Relaxed structures from a DFT study of interstitial Ni in Ge (Fd-3m)

They can include metastable forms and reference structures, such as a clean host or a free molecule. Learned potentials proposed many of the starting structures, and made any amorphous part.

A periodic cell (Ge54Ni, charge +2), relaxed in r2SCAN:
55
Lattice="8.5147 -8.5147 0 8.5147 0 8.5147 0 -8.5147 8.5147" pbc="T T T"
Ge 7.795 -6.385 2.129
Ge 4.962 -3.553 2.129
Ge 2.128 -0.722 2.132
Ge 9.235 -10.646 3.549
Ge 6.387 -7.793 3.547
Ge 3.551 -4.964 3.551
Ge 7.819 -9.211 4.955
Ge 4.96 -6.388 4.971
Ge 10.654 -6.375 4.964
Ge 2.129 -3.557 4.973
Ge 7.785 -3.549 4.963
Ge 4.965 -0.732 4.964
Ge 9.232 -13.48 6.393
Ge 6.4 -10.632 6.351
Ge 12.058 -10.645 6.374
Ge 3.552 -7.798 6.393
Ge 9.232 -7.799 6.376
Ge 6.385 -4.972 6.372
Ge 7.797 -12.068 7.8
Ge 4.96 -9.234 7.799
Ge 10.671 -9.201 7.799
Ge 2.114 -6.401 7.841
Ge 7.828 -6.36 7.797
Ge 13.486 -6.389 7.821
Ge 4.978 -3.539 7.789
Ge 10.643 -3.546 7.824
Ge 7.797 -0.72 7.817
Ge 9.21 -16.335 9.238
Ge 6.385 -13.475 9.222
Ge 12.078 -13.466 9.176
Ge 14.889 -10.657 9.23
Ge 3.554 -10.644 9.223
Ge 9.223 -10.618 9.163
Ge 6.411 -7.806 9.161
Ge 12.063 -7.786 9.231
Ge 9.243 -4.969 9.231
Ge 13.499 -9.196 10.633
Ge 7.833 -3.536 10.634
Ge 10.567 -12.041 10.68
Ge 7.805 -9.222 10.652
Ge 4.983 -6.462 10.678
Ge 10.645 -6.385 10.665
Ni 12.766 -12.766 11.368
Ge 14.976 -13.506 12.024
Ge 6.383 -10.647 12.045
Ge 12.044 -10.567 12.026
Ge 12.046 -16.349 12.075
Ge 9.196 -13.496 12.075
Ge 9.222 -7.81 12.057
Ge 13.466 -12.084 13.536
Ge 10.619 -9.228 13.545
Ge 7.804 -6.414 13.545
Ge 14.872 -16.346 14.91
Ge 12.05 -13.495 14.922
Ge 9.202 -10.673 14.911

A periodic cell (Ge54Ni, charge +2, atomic moments summing to 1.5 μB), relaxed in r2SCAN:
55
Lattice="8.5147 -8.5147 0 8.5147 0 8.5147 0 -8.5147 8.5147" pbc="T T T"
Ge 7.791 -6.392 2.119
Ge 4.965 -3.554 2.129
Ge 2.127 -0.729 2.12
Ge 9.238 -10.641 3.559
Ge 6.387 -7.788 3.559
Ge 3.548 -4.964 3.55
Ge 7.83 -9.198 4.952
Ge 4.957 -6.383 4.967
Ge 10.658 -6.375 4.96
Ge 2.131 -3.557 4.967
Ge 7.792 -3.551 4.955
Ge 4.966 -0.726 4.955
Ge 9.216 -13.476 6.378
Ge 6.437 -10.597 6.392
Ge 12.059 -10.644 6.372
Ge 3.554 -7.811 6.38
Ge 9.237 -7.792 6.39
Ge 6.385 -4.968 6.371
Ge 7.812 -12.07 7.816
Ge 4.959 -9.22 7.814
Ge 10.677 -9.205 7.794
Ge 2.076 -6.434 7.802
Ge 7.827 -6.353 7.792
Ge 13.485 -6.389 7.822
Ge 4.982 -3.534 7.775
Ge 10.644 -3.55 7.823
Ge 7.791 -0.725 7.803
Ge 12.071 -13.486 9.141
Ge 9.198 -16.349 9.241
Ge 6.383 -13.475 9.226
Ge 14.886 -10.657 9.234
Ge 3.557 -10.649 9.227
Ge 9.245 -10.606 9.196
Ge 6.431 -7.79 9.194
Ge 12.062 -7.792 9.238
Ge 9.237 -4.967 9.239
Ge 13.509 -9.194 10.634
Ge 4.937 -6.458 10.644
Ge 7.836 -3.522 10.633
Ge 10.575 -12.089 10.654
Ge 7.806 -9.227 10.652
Ge 10.646 -6.385 10.658
Ni 12.767 -12.771 11.36
Ge 12.035 -16.353 12.074
Ge 9.193 -13.51 12.075
Ge 14.966 -13.458 12.054
Ge 6.382 -10.647 12.051
Ge 12.092 -10.572 12.065
Ge 9.222 -7.805 12.057
Ge 10.597 -9.243 13.516
Ge 7.783 -6.425 13.512
Ge 13.474 -12.062 13.57
Ge 14.866 -16.342 14.914
Ge 12.047 -13.499 14.934
Ge 9.201 -10.68 14.917

A periodic cell (Ge54Ni, charge +4), relaxed in r2SCAN:
55
Lattice="8.5147 -8.5147 0 8.5147 0 8.5147 0 -8.5147 8.5147" pbc="T T T"
Ge 7.817 -6.397 2.135
Ge 4.955 -3.544 2.124
Ge 2.08 -0.736 2.125
Ge 9.211 -10.658 3.547
Ge 6.389 -7.789 3.535
Ge 3.568 -4.969 3.533
Ge 7.806 -9.219 4.946
Ge 2.14 -3.562 4.94
Ge 4.982 -6.381 4.958
Ge 10.572 -6.405 5.009
Ge 7.818 -3.544 4.976
Ge 4.922 -0.793 4.967
Ge 9.25 -13.461 6.38
Ge 12.027 -10.683 6.389
Ge 6.401 -10.603 6.385
Ge 3.56 -7.782 6.367
Ge 9.193 -7.839 6.398
Ge 6.392 -4.962 6.356
Ge 7.844 -12.023 7.779
Ge 4.974 -9.195 7.792
Ge 10.663 -9.219 7.802
Ge 2.152 -6.377 7.791
Ge 7.806 -6.372 7.787
Ge 4.987 -3.555 7.785
Ge 10.604 -3.544 7.833
Ge 7.788 -0.725 7.82
Ge 13.445 -6.39 7.896
Ge 9.235 -16.285 9.187
Ge 12.068 -13.463 9.188
Ge 6.455 -13.431 9.197
Ge 3.582 -10.62 9.197
Ge 9.237 -10.628 9.224
Ge 14.875 -10.644 9.207
Ge 6.397 -7.791 9.189
Ge 9.221 -4.993 9.215
Ge 12.042 -7.829 9.252
Ge 10.695 -12.036 10.631
Ge 7.837 -9.171 10.624
Ge 5.013 -6.339 10.598
Ge 7.821 -3.536 10.613
Ge 13.504 -9.222 10.656
Ge 10.656 -6.374 10.655
Ge 12.12 -16.3 11.946
Ge 14.913 -13.458 12.033
Ge 9.263 -13.44 12.015
Ge 6.454 -10.627 12.002
Ge 12.069 -10.613 12.058
Ge 9.249 -7.793 12.057
Ge 7.861 -6.326 13.445
Ge 13.546 -11.999 13.45
Ge 10.665 -9.204 13.486
Ni 12.771 -15.603 14.184
Ge 14.989 -16.275 14.827
Ge 12.134 -13.378 14.869
Ge 9.238 -10.622 14.865

A periodic cell (Ge54Ni), relaxed in r2SCAN:
55
Lattice="8.5147 -8.5147 0 8.5147 0 8.5147 0 -8.5147 8.5147" pbc="T T T"
Ge 7.796 -6.386 2.124
Ge 4.966 -3.551 2.123
Ge 2.128 -0.721 2.126
Ge 9.231 -10.647 3.554
Ge 6.386 -7.796 3.552
Ge 3.548 -4.968 3.557
Ge 10.681 -6.346 4.934
Ge 7.83 -9.199 4.95
Ge 4.955 -6.398 4.968
Ge 2.117 -3.562 4.969
Ge 7.79 -3.556 4.954
Ge 4.957 -0.725 4.957
Ge 9.203 -13.497 6.39
Ge 12.061 -10.654 6.383
Ge 6.431 -10.594 6.407
Ge 3.535 -7.831 6.385
Ge 9.257 -7.773 6.367
Ge 6.378 -4.968 6.383
Ge 7.824 -12.049 7.805
Ge 4.979 -9.203 7.809
Ge 10.672 -9.193 7.778
Ge 2.085 -6.437 7.786
Ge 7.836 -6.357 7.779
Ge 13.482 -6.38 7.81
Ge 4.951 -3.564 7.793
Ge 10.652 -3.551 7.811
Ge 7.773 -0.745 7.827
Ge 9.199 -16.347 9.242
Ge 6.396 -13.47 9.224
Ge 12.024 -13.517 9.17
Ge 3.559 -10.636 9.226
Ge 9.245 -10.598 9.2
Ge 6.425 -7.773 9.204
Ge 12.072 -7.792 9.237
Ge 9.238 -4.961 9.24
Ge 14.863 -10.684 9.259
Ge 10.592 -12.067 10.608
Ge 7.806 -9.217 10.634
Ge 13.481 -9.212 10.646
Ge 4.963 -6.428 10.623
Ge 7.816 -3.555 10.65
Ge 10.642 -6.391 10.651
Ni 12.762 -12.764 11.368
Ge 12.063 -16.333 12.062
Ge 9.211 -13.478 12.057
Ge 14.95 -13.484 12.098
Ge 6.386 -10.641 12.057
Ge 12.064 -10.6 12.085
Ge 9.224 -7.816 12.073
Ge 13.522 -12.032 13.542
Ge 10.603 -9.259 13.504
Ge 7.784 -6.435 13.506
Ge 14.873 -16.354 14.93
Ge 12.079 -13.468 14.916
Ge 9.193 -10.676 14.931

A periodic cell (Ge54Ni, charge +1, atomic moments summing to 0.8 μB), relaxed in r2SCAN:
55
Lattice="8.5147 -8.5147 0 8.5147 0 8.5147 0 -8.5147 8.5147" pbc="T T T"
Ge 7.794 -6.387 2.124
Ge 4.963 -3.552 2.125
Ge 2.127 -0.723 2.126
Ge 9.234 -10.646 3.554
Ge 6.386 -7.795 3.552
Ge 3.55 -4.965 3.555
Ge 7.823 -9.207 4.952
Ge 4.959 -6.389 4.969
Ge 10.662 -6.367 4.95
Ge 2.127 -3.557 4.97
Ge 7.788 -3.552 4.958
Ge 4.963 -0.729 4.959
Ge 9.225 -13.484 6.396
Ge 6.409 -10.621 6.369
Ge 12.061 -10.647 6.38
Ge 3.547 -7.806 6.395
Ge 9.24 -7.79 6.376
Ge 6.384 -4.968 6.378
Ge 7.804 -12.063 7.797
Ge 4.966 -9.227 7.798
Ge 10.671 -9.2 7.79
Ge 2.106 -6.41 7.824
Ge 7.83 -6.36 7.788
Ge 13.483 -6.386 7.814
Ge 10.645 -3.55 7.816
Ge 4.97 -3.546 7.789
Ge 7.789 -0.727 7.818
Ge 9.207 -16.339 9.241
Ge 6.387 -13.475 9.224
Ge 12.064 -13.48 9.182
Ge 14.882 -10.664 9.243
Ge 3.554 -10.643 9.225
Ge 9.228 -10.611 9.178
Ge 6.417 -7.799 9.178
Ge 12.066 -7.789 9.235
Ge 9.241 -4.966 9.236
Ge 7.806 -9.221 10.642
Ge 13.491 -9.202 10.637
Ge 7.827 -3.542 10.639
Ge 10.575 -12.044 10.654
Ge 4.982 -6.453 10.656
Ge 10.644 -6.388 10.659
Ni 12.767 -12.77 11.365
Ge 12.053 -16.344 12.071
Ge 9.201 -13.49 12.069
Ge 14.967 -13.504 12.052
Ge 6.384 -10.645 12.05
Ge 12.044 -10.578 12.051
Ge 9.222 -7.811 12.067
Ge 13.481 -12.067 13.53
Ge 10.612 -9.234 13.53
Ge 7.8 -6.42 13.53
Ge 14.873 -16.347 14.919
Ge 12.058 -13.487 14.921
Ge 9.199 -10.673 14.92

A periodic cell (Ge54Ni, charge +3, atomic moments summing to 0.7 μB), relaxed in r2SCAN:
55
Lattice="8.5147 -8.5147 0 8.5147 0 8.5147 0 -8.5147 8.5147" pbc="T T T"
Ge 7.817 -6.387 2.127
Ge 4.966 -3.541 2.121
Ge 2.1 -0.726 2.13
Ge 9.217 -10.652 3.545
Ge 6.393 -7.788 3.532
Ge 3.568 -4.962 3.532
Ge 7.805 -9.216 4.949
Ge 2.139 -3.555 4.946
Ge 4.978 -6.38 4.956
Ge 10.583 -6.387 4.998
Ge 7.819 -3.54 4.97
Ge 4.954 -0.78 4.972
Ge 9.249 -13.465 6.377
Ge 12.041 -10.67 6.385
Ge 6.402 -10.611 6.379
Ge 3.563 -7.785 6.37
Ge 9.201 -7.827 6.39
Ge 6.393 -4.961 6.355
Ge 7.839 -12.029 7.781
Ge 4.973 -9.204 7.793
Ge 10.662 -9.212 7.798
Ge 2.147 -6.378 7.793
Ge 7.802 -6.374 7.787
Ge 4.982 -3.555 7.785
Ge 10.615 -3.54 7.84
Ge 7.8 -0.723 7.831
Ge 13.466 -6.384 7.878
Ge 9.236 -16.294 9.197
Ge 12.07 -13.466 9.191
Ge 6.439 -13.44 9.193
Ge 3.572 -10.625 9.203
Ge 9.242 -10.628 9.216
Ge 14.88 -10.648 9.21
Ge 6.4 -7.796 9.191
Ge 12.052 -7.816 9.24
Ge 9.217 -4.988 9.216
Ge 10.691 -12.033 10.63
Ge 7.839 -9.178 10.625
Ge 13.501 -9.216 10.65
Ge 5.004 -6.351 10.602
Ge 7.814 -3.538 10.624
Ge 10.656 -6.371 10.65
Ge 12.103 -16.299 11.962
Ge 14.909 -13.469 12.041
Ge 9.253 -13.443 12.007
Ge 6.44 -10.628 11.998
Ge 12.074 -10.612 12.057
Ge 9.253 -7.792 12.055
Ge 13.53 -12.012 13.455
Ge 10.663 -9.205 13.486
Ge 7.853 -6.34 13.451
Ni 12.776 -15.6 14.181
Ge 14.982 -16.294 14.84
Ge 12.101 -13.387 14.866
Ge 9.235 -10.626 14.869

A periodic cell (Ge54Ni, charge +3, atomic moments summing to 2.2 μB), relaxed in r2SCAN:
55
Lattice="8.5147 -8.5147 0 8.5147 0 8.5147 0 -8.5147 8.5147" pbc="T T T"
Ge 7.789 -6.384 2.129
Ge 4.965 -3.546 2.144
Ge 2.127 -0.726 2.131
Ge 9.24 -10.648 3.55
Ge 6.387 -7.791 3.548
Ge 3.549 -4.971 3.534
Ge 7.822 -9.207 4.952
Ge 4.958 -6.383 4.973
Ge 10.645 -6.381 4.968
Ge 2.13 -3.559 4.973
Ge 7.792 -3.542 4.969
Ge 4.967 -0.718 4.971
Ge 9.227 -13.475 6.39
Ge 12.067 -10.652 6.367
Ge 6.425 -10.607 6.382
Ge 3.557 -7.803 6.389
Ge 9.23 -7.805 6.384
Ge 6.386 -4.968 6.366
Ge 7.802 -12.071 7.804
Ge 4.956 -9.229 7.805
Ge 10.676 -9.209 7.786
Ge 2.089 -6.424 7.812
Ge 7.825 -6.355 7.785
Ge 13.477 -6.381 7.827
Ge 4.998 -3.523 7.772
Ge 10.642 -3.55 7.828
Ge 7.798 -0.713 7.809
Ge 12.083 -13.466 9.149
Ge 9.207 -16.34 9.242
Ge 6.384 -13.473 9.221
Ge 14.899 -10.651 9.225
Ge 3.556 -10.649 9.221
Ge 9.231 -10.606 9.184
Ge 6.427 -7.797 9.181
Ge 12.062 -7.799 9.223
Ge 9.236 -4.975 9.225
Ge 13.511 -9.19 10.625
Ge 7.84 -3.523 10.626
Ge 10.561 -12.07 10.673
Ge 7.806 -9.224 10.652
Ge 4.959 -6.471 10.672
Ge 10.643 -6.388 10.656
Ni 12.768 -12.772 11.361
Ge 14.981 -13.478 12.034
Ge 12.069 -10.56 12.035
Ge 12.033 -16.357 12.083
Ge 9.188 -13.51 12.083
Ge 6.386 -10.644 12.052
Ge 9.223 -7.807 12.057
Ge 10.603 -9.235 13.527
Ge 7.797 -6.425 13.525
Ge 13.461 -12.082 13.563
Ge 14.868 -16.338 14.922
Ge 12.03 -13.51 14.938
Ge 9.204 -10.677 14.923

A periodic cell (Ge54Ni, charge +2), relaxed in r2SCAN:
55
Lattice="8.5147 -8.5147 0 8.5147 0 8.5147 0 -8.5147 8.5147" pbc="T T T"
Ge 2.114 -0.723 2.147
Ge 7.881 -6.442 2.17
Ge 4.922 -3.475 2.169
Ni 5.779 -5.607 2.949
Ge 9.199 -10.649 3.539
Ge 6.378 -7.888 3.509
Ge 3.454 -4.95 3.503
Ge 7.798 -9.234 5.023
Ge 4.946 -6.377 5.02
Ge 10.644 -6.395 4.977
Ge 7.766 -3.577 4.957
Ge 2.102 -3.535 5.022
Ge 4.948 -0.698 4.977
Ge 9.193 -13.494 6.395
Ge 6.363 -10.665 6.397
Ge 12.061 -10.634 6.393
Ge 3.507 -7.832 6.36
Ge 9.219 -7.795 6.393
Ge 6.368 -4.966 6.406
Ge 7.791 -12.068 7.848
Ge 4.959 -9.223 7.799
Ge 10.624 -9.23 7.814
Ge 2.117 -6.387 7.803
Ge 7.781 -6.399 7.816
Ge 13.45 -6.408 7.805
Ge 4.939 -3.552 7.821
Ge 10.602 -3.582 7.801
Ge 7.759 -0.747 7.802
Ge 9.217 -16.365 9.16
Ge 6.35 -13.522 9.197
Ge 12.044 -13.494 9.226
Ge 14.875 -10.669 9.231
Ge 3.504 -10.644 9.16
Ge 9.217 -10.644 9.237
Ge 6.363 -7.811 9.225
Ge 12.043 -7.814 9.224
Ge 9.182 -4.976 9.225
Ge 10.634 -12.071 10.648
Ge 13.441 -9.26 10.635
Ge 7.79 -9.222 10.645
Ge 4.95 -6.392 10.647
Ge 10.595 -6.409 10.629
Ge 7.778 -3.56 10.659
Ge 12.049 -16.324 12.057
Ge 9.239 -13.485 12.074
Ge 14.876 -13.493 12.067
Ge 12.042 -10.663 12.066
Ge 6.377 -10.616 12.076
Ge 9.197 -7.81 12.064
Ge 13.466 -12.073 13.491
Ge 10.606 -9.25 13.473
Ge 7.783 -6.391 13.489
Ge 14.886 -16.326 14.898
Ge 12.048 -13.489 14.896
Ge 9.191 -10.668 14.885

A periodic cell (Ge54Ni, charge +1, atomic moments summing to 0.8 μB), relaxed in r2SCAN:
55
Lattice="8.5147 -8.5147 0 8.5147 0 8.5147 0 -8.5147 8.5147" pbc="T T T"
Ge 7.793 -6.389 2.125
Ge 4.945 -3.536 2.128
Ge 2.11 -0.708 2.121
Ge 9.21 -10.637 3.548
Ge 3.537 -4.951 3.55
Ge 6.384 -7.794 3.554
Ge 7.784 -9.23 4.965
Ge 4.964 -6.368 4.955
Ge 10.621 -6.4 4.955
Ge 2.105 -3.547 4.963
Ge 7.8 -3.534 4.955
Ge 4.934 -0.709 4.955
Ge 9.212 -13.477 6.394
Ge 6.369 -10.637 6.398
Ge 12.037 -10.637 6.374
Ge 3.547 -7.792 6.361
Ge 9.196 -7.797 6.373
Ge 6.377 -4.947 6.378
Ge 7.756 -12.092 7.82
Ge 4.952 -9.212 7.801
Ge 10.605 -9.225 7.781
Ge 2.119 -6.385 7.794
Ge 7.804 -6.359 7.791
Ge 13.437 -6.412 7.83
Ge 4.968 -3.513 7.788
Ge 10.626 -3.538 7.811
Ge 7.795 -0.707 7.811
Ge 9.217 -16.312 9.22
Ge 6.344 -13.501 9.243
Ge 12.071 -13.466 9.18
Ge 3.536 -10.631 9.221
Ge 9.192 -10.646 9.178
Ge 14.9 -10.636 9.23
Ge 6.382 -7.774 9.193
Ge 9.206 -4.944 9.226
Ge 12.005 -7.845 9.252
Ge 13.494 -9.211 10.645
Ge 4.951 -6.378 10.636
Ge 10.635 -6.351 10.633
Ge 10.643 -12.112 10.659
Ge 7.739 -9.198 10.672
Ge 7.786 -3.545 10.654
Ni 10.064 -9.821 11.216
Ge 12.047 -16.316 12.047
Ge 9.201 -13.495 12.07
Ge 14.883 -13.487 12.063
Ge 12.137 -10.675 12.053
Ge 6.358 -10.647 12.075
Ge 9.203 -7.725 12.064
Ge 13.469 -12.104 13.542
Ge 10.624 -9.233 13.506
Ge 7.754 -6.388 13.537
Ge 14.855 -16.346 14.922
Ge 12.015 -13.512 14.924
Ge 9.203 -10.645 14.909

A periodic cell (Ge54Ni), relaxed in r2SCAN:
55
Lattice="8.5147 -8.5147 0 8.5147 0 8.5147 0 -8.5147 8.5147" pbc="T T T"
Ge 7.823 -6.404 2.127
Ge 4.98 -3.559 2.12
Ge 2.133 -0.718 2.118
Ge 9.246 -10.659 3.552
Ge 6.429 -7.816 3.586
Ge 3.572 -4.98 3.555
Ge 7.835 -9.253 4.982
Ge 4.985 -6.397 4.973
Ge 10.663 -6.412 4.98
Ge 2.151 -3.559 4.955
Ge 7.815 -3.563 4.973
Ge 4.976 -0.723 4.954
Ge 9.225 -13.484 6.368
Ge 6.39 -10.658 6.396
Ge 12.086 -10.662 6.379
Ge 3.554 -7.819 6.378
Ge 9.258 -7.84 6.414
Ge 6.427 -5.007 6.41
Ge 7.809 -12.078 7.792
Ge 10.683 -9.261 7.827
Ge 4.967 -9.237 7.794
Ge 2.121 -6.395 7.771
Ge 7.837 -6.423 7.826
Ge 13.5 -6.38 7.79
Ge 4.994 -3.564 7.758
Ge 10.653 -3.548 7.791
Ge 7.812 -0.699 7.774
Ge 9.233 -16.326 9.218
Ge 6.404 -13.494 9.233
Ge 12.068 -13.548 9.228
Ge 3.556 -10.654 9.228
Ge 9.217 -10.665 9.223
Ge 14.97 -10.644 9.231
Ge 6.39 -7.834 9.231
Ge 12.09 -7.796 9.223
Ge 9.252 -4.974 9.226
Ni 12.741 -11.317 9.926
Ge 10.601 -12.099 10.633
Ge 7.806 -9.248 10.634
Ge 13.515 -9.172 10.646
Ge 4.975 -6.421 10.639
Ge 10.669 -6.386 10.63
Ge 7.839 -3.563 10.637
Ge 14.897 -13.472 12.046
Ge 9.219 -7.795 12.032
Ge 12.071 -16.339 12.066
Ge 9.234 -13.516 12.093
Ge 6.397 -10.663 12.072
Ge 12.06 -10.652 12.113
Ge 13.488 -12.069 13.484
Ge 10.627 -9.208 13.452
Ge 7.802 -6.382 13.451
Ge 14.903 -16.315 14.884
Ge 12.076 -13.484 14.906
Ge 9.236 -10.644 14.892

A periodic cell (Ge54Ni), relaxed in r2SCAN:
55
Lattice="8.5147 -8.5147 0 8.5147 0 8.5147 0 -8.5147 8.5147" pbc="T T T"
Ge 7.817 -6.376 2.11
Ge 4.994 -3.547 2.104
Ge 2.149 -0.702 2.11
Ge 9.244 -10.629 3.541
Ge 3.57 -4.951 3.539
Ge 6.413 -7.765 3.582
Ge 2.152 -3.533 4.94
Ge 4.988 -0.705 4.943
Ge 7.826 -9.22 4.963
Ge 4.971 -6.36 4.975
Ge 10.665 -6.387 4.969
Ge 7.802 -3.532 4.977
Ge 9.256 -13.487 6.353
Ge 6.402 -10.651 6.365
Ge 12.07 -10.622 6.365
Ge 3.563 -7.81 6.381
Ge 9.205 -7.765 6.397
Ge 6.375 -4.933 6.414
Ge 10.644 -9.2 7.739
Ge 7.833 -12.076 7.761
Ge 4.984 -9.234 7.778
Ge 2.146 -6.387 7.779
Ge 7.794 -6.359 7.821
Ge 13.521 -6.388 7.761
Ge 4.952 -3.502 7.825
Ge 10.675 -3.545 7.779
Ge 7.843 -0.698 7.775
Ge 9.245 -16.309 9.218
Ge 6.411 -13.478 9.202
Ge 12.074 -13.497 9.217
Ge 9.206 -10.663 9.225
Ge 3.568 -10.642 9.218
Ge 14.956 -10.621 9.215
Ge 6.394 -7.822 9.218
Ge 12.101 -7.751 9.224
Ge 9.257 -4.952 9.215
Ni 11.511 -10.04 9.822
Ge 10.639 -12.137 10.648
Ge 7.816 -9.231 10.625
Ge 13.584 -9.186 10.636
Ge 4.983 -6.399 10.618
Ge 10.671 -6.363 10.628
Ge 7.843 -3.538 10.619
Ge 14.941 -13.496 12.02
Ge 9.265 -7.818 12.027
Ge 12.078 -16.315 12.06
Ge 9.205 -13.493 12.102
Ge 6.401 -10.639 12.054
Ge 12.085 -10.643 12.076
Ge 13.525 -12.081 13.428
Ge 7.845 -6.395 13.436
Ge 10.671 -9.226 13.464
Ge 14.94 -16.319 14.871
Ge 12.098 -13.472 14.88
Ge 9.257 -10.636 14.893

A periodic cell (Ge128Ni, charge +2), relaxed in r2SCAN:
129
Lattice="11.353 -11.353 0 11.353 0 11.353 0 -11.353 11.353" pbc="T T T"
Ge 10.647 -9.221 2.13
Ge 7.805 -6.386 2.133
Ge 4.969 -3.544 2.129
Ge 2.125 -0.713 2.128
Ge 12.063 -13.481 3.549
Ge 9.226 -10.639 3.543
Ge 6.387 -7.805 3.55
Ge 3.552 -4.966 3.543
Ge 10.646 -12.056 4.965
Ge 7.807 -9.223 4.968
Ge 13.466 -9.23 4.969
Ge 4.969 -6.384 4.968
Ge 10.641 -6.386 4.967
Ge 2.136 -3.546 4.965
Ge 7.805 -3.55 4.967
Ge 4.961 -0.725 4.97
Ge 12.078 -16.315 6.383
Ge 9.23 -13.466 6.383
Ge 14.899 -13.489 6.388
Ge 6.387 -10.641 6.384
Ge 12.056 -10.645 6.387
Ge 3.551 -7.805 6.384
Ge 9.224 -7.805 6.384
Ge 6.386 -4.967 6.385
Ge 10.656 -14.888 7.79
Ge 7.803 -12.059 7.806
Ge 13.482 -12.062 7.803
Ge 4.969 -9.224 7.805
Ge 10.639 -9.225 7.81
Ge 16.323 -9.22 7.803
Ge 2.133 -6.388 7.805
Ge 7.805 -6.386 7.803
Ge 13.462 -6.392 7.813
Ge 4.966 -3.552 7.81
Ge 10.644 -3.547 7.801
Ge 7.799 -0.729 7.812
Ge 12.067 -19.151 9.23
Ge 9.24 -16.306 9.198
Ge 14.898 -16.323 9.223
Ge 6.393 -13.477 9.23
Ge 12.067 -13.479 9.223
Ge 17.733 -13.487 9.228
Ge 3.55 -10.642 9.219
Ge 9.222 -10.647 9.223
Ge 14.901 -10.644 9.216
Ge 6.386 -7.805 9.22
Ge 12.057 -7.811 9.229
Ge 9.225 -4.966 9.216
Ge 10.639 -17.739 10.645
Ge 7.803 -14.907 10.643
Ge 13.482 -14.902 10.647
Ge 10.642 -12.064 10.645
Ge 16.321 -12.058 10.643
Ge 2.136 -9.226 10.648
Ge 7.804 -9.223 10.643
Ge 13.487 -9.224 10.643
Ge 4.968 -6.388 10.644
Ge 10.646 -6.381 10.639
Ge 7.809 -3.546 10.639
Ge 4.966 -12.054 10.65
Ge 19.159 -9.232 10.663
Ge 16.312 -6.386 10.664
Ge 13.475 -3.543 10.652
Ge 10.649 -0.717 10.653
Ge 17.74 -16.313 12.043
Ge 9.233 -7.804 12.042
Ge 12.063 -21.994 12.059
Ge 9.224 -19.155 12.062
Ge 14.907 -19.158 12.061
Ge 6.388 -16.321 12.062
Ge 12.056 -16.318 12.057
Ge 3.55 -13.481 12.059
Ge 9.226 -13.489 12.055
Ge 14.896 -13.473 12.053
Ge 20.577 -13.487 12.062
Ge 6.388 -10.636 12.062
Ge 12.071 -10.649 12.052
Ge 17.735 -10.646 12.067
Ge 14.899 -7.809 12.067
Ge 12.058 -4.966 12.063
Ge 13.478 -17.746 13.475
Ge 10.642 -14.902 13.486
Ge 16.34 -14.88 13.47
Ge 7.798 -12.066 13.475
Ge 13.483 -12.061 13.491
Ge 19.165 -12.058 13.476
Ge 4.952 -9.237 13.508
Ge 10.665 -9.204 13.469
Ge 16.32 -9.225 13.489
Ge 7.82 -6.372 13.459
Ge 13.487 -6.38 13.476
Ge 10.645 -3.547 13.489
Ge 17.755 -19.143 14.849
Ge 14.904 -16.302 14.848
Ge 9.243 -10.64 14.847
Ge 14.888 -22.009 14.914
Ge 12.06 -19.155 14.899
Ge 9.223 -16.32 14.899
Ge 20.575 -16.323 14.902
Ge 6.388 -13.484 14.899
Ge 12.061 -13.483 14.895
Ge 17.745 -13.462 14.893
Ge 14.9 -10.644 14.905
Ge 12.082 -7.799 14.892
Ge 16.246 -17.717 16.348
Ge 13.49 -14.907 16.325
Ge 19.173 -14.87 16.308
Ge 10.637 -12.053 16.325
Ge 16.321 -12.062 16.325
Ge 7.825 -9.297 16.345
Ge 13.482 -9.223 16.325
Ge 10.674 -6.373 16.308
Ni 18.446 -18.443 17.039
Ge 17.725 -22.026 17.75
Ge 14.87 -19.171 17.75
Ge 20.651 -19.183 17.707
Ge 12.062 -16.321 17.733
Ge 17.718 -16.245 17.71
Ge 9.224 -13.482 17.733
Ge 14.908 -13.491 17.734
Ge 12.054 -10.636 17.734
Ge 19.144 -17.755 19.212
Ge 16.303 -14.904 19.211
Ge 13.483 -12.061 19.164
Ge 10.64 -9.241 19.21
Ge 20.557 -22.017 20.589
Ge 17.725 -19.172 20.601
Ge 14.881 -16.34 20.589
Ge 12.061 -13.483 20.568
